Relaxed structures: Ge3SSe2

In Ge3SSe2, every Ge atom was replaced by Cd, Sn or Pb. Each began in the structure of Ge3SSe2, and the atoms and the lattice relaxed within its symmetry.

Sn3SSe2 (P-3m1), relaxed in PBE (GPAW):
{"group": "P-3m1", "cell": {"a": 4.229, "c": 10.355}, "sites": [["S", "1b", 0, 0, 0.5], ["Se", "2d", "1/3", "2/3", 0.8288], ["Sn", "1a", 0, 0, 0], ["Sn", "2d", "1/3", "2/3", 0.3424]]}

Sn3SSe2 (P-3m1), held on the lattice of Ge3SSe2, relaxed in PBE (GPAW):
{"group": "P-3m1", "cell": {"a": 3.947, "c": 9.651}, "sites": [["S", "1b", 0, 0, 0.5], ["Se", "2d", "1/3", "2/3", 0.8275], ["Sn", "1a", 0, 0, 0], ["Sn", "2d", "1/3", "2/3", 0.3443]]}
